Relaxed structures: Al2InGaO6

One point defect at a time was put into Al2InGaO6: O vacancy (3-fold site); Al-on-Ga antisite; In-on-Al antisite (site 1 of 2). The perfect cell has 40 atoms. Its lattice was held, and the atoms relaxed.

A neutral O vacancy (3-fold site) in Al2InGaO6 (R3), 40-atom cell, relaxed in r2SCAN:
39
Lattice="-5.0084 2.8916 -4.444 0 5.7832 4.444 5.0084 2.8916 -4.444" pbc="T T T"
Al 0.026 5.786 -6.855
O 1.479 5.567 -5.653
O -0.947 4.618 -5.591
O -0.536 7.143 -5.577
Al -2.526 4.246 -4.73
Al 2.468 4.394 -4.667
Al 0.015 8.644 -4.648
Ga -0.305 5.791 -3.885
O -1.624 3.037 -3.453
O 3.408 3.051 -3.419
O 0.952 4.237 -3.422
O -4.016 4.255 -3.434
O 3.2 5.749 -3.432
O 0.866 7.393 -3.408
O -1.562 8.569 -3.403
O 0.695 10.072 -3.422
Al 0.023 2.892 -2.498
Al 2.489 7.209 -2.492
Al -2.522 7.305 -2.416
In -2.476 4.342 -1.797
In 2.516 4.34 -1.788
In 0.035 8.685 -1.753
O -0.903 1.773 -1.152
O -3.086 8.564 -1.151
O 1.486 2.668 -1.119
O -0.503 4.261 -1.142
O -3.391 6.082 -1.147
O 1.592 6.09 -1.148
O -1.062 7.028 -1.127
O 3.958 6.978 -1.137
O 2.004 8.601 -1.134
Al 0.021 5.79 -0.21
Ga 0.012 2.892 0.306
Ga 2.534 7.251 0.311
Ga -2.506 7.196 0.352
O 0.899 4.473 1.026
O -1.543 5.663 1.031
O 0.706 7.177 1.029
In -0.057 5.779 2.694

A neutral In-on-Al antisite (site 1 of 2) in Al2InGaO6 (R3), 40-atom cell, relaxed in PBEsol:
{"group": "R3", "cell": {"a": 10.037, "c": 13.339}, "sites": [["Al", "3a", 0, 0, 0.1484], ["Al", "9b", 0.1659, 0.8319, 0.4799], ["Al", "9b", 0.1669, 0.833, 0.9847], ["Ga", "3a", 0, 0, 0.3581], ["Ga", "9b", 0.1697, 0.829, 0.6904], ["In", "3a", 0, 0, 0.6479], ["In", "3a", 0, 0, 0.8696], ["In", "9b", 0.0065, 0.5013, 0.8667], ["O", "9b", 0.0164, 0.6716, 0.075], ["O", "9b", 0.0196, 0.1707, 0.0774], ["O", "9b", 0.0336, 0.3563, 0.5844], ["O", "9b", 0.0357, 0.8413, 0.576], ["O", "9b", 0.1427, 0.673, 0.5814], ["O", "9b", 0.1562, 0.4834, 0.0781], ["O", "9b", 0.1574, 0.129, 0.2476], ["O", "9b", 0.1686, 0.0049, 0.7503]]}
